Tetragonal Ru2Ni4AlGe5 from first principles

This crystal was built from RuNi2Al3 (P4/mmm) by replacing 83.3% of the Al by Ge in an ordered pattern.

We optimised the atoms and lattice with plane-wave r2SCAN in our DFT code, keeping the symmetry. We then ran LDA (VASP) on the result. For comparison we relaxed it with PBEsol (our DFT code) and the machine-learned potential SevenNet-0.

Computing times, on virtual CPUs of a shared AMD EPYC server
Method | k-points | One run
r2SCAN (our DFT code) | 8×8×8 | 2 min on 1 CPU
PBEsol (our DFT code) | 8×8×8 | 64 s on 1 CPU
LDA (VASP) | 8×8×8 | not given
r2SCAN (our DFT code, second run) | 8×8×8 | 61 s on 1 CPU
SevenNet-0 | n/a | under 1 s on 1 CPU
One run is the wall time to compute the 12-atom cell from scratch, at fixed geometry with those k-points, plus any analysis of its bands, orbitals and charges, which differs between methods.

The properties listed below are for a state with no moment on Ni. The density of states is a broadened average over interpolated bands, and can be 20% or more from the value at the Fermi level itself.

Tetragonal, I4/mmm (No. 139), with a = 4.230 Å, c = 17.071 Å
Ge 2b (0, 0, 1/2), 4e (0, 0, 0.3370), 4e (0, 0, 0.1593)
Al 2a (0, 0, 0)
Ni 8g (0, 1/2, 0.0812)
Ru 4d (0, 1/2, 1/4)

Property | Method and value
Formation energy (eV/atom) | r2SCAN gives −0.150, PBEsol gives −0.259, SevenNet-0 gives −0.243
Volume per atom (Å³) | r2SCAN gives 12.73, PBEsol gives 12.66, SevenNet-0 gives 13.46
Bulk modulus (GPa) | PBEsol gives 186
Density of states within 0.4 eV of E_F (states/eV per atom) | r2SCAN gives 0.37, PBEsol gives 0.42, LDA gives 0.42
Shear modulus (GPa) | PBEsol gives 52
Debye temperature from elasticity (K) | PBEsol gives 345

It has no band gap in r2SCAN.

At 0 K, r2SCAN finds it unstable, with imaginary vibration at the zone centre (down to 40i cm⁻¹).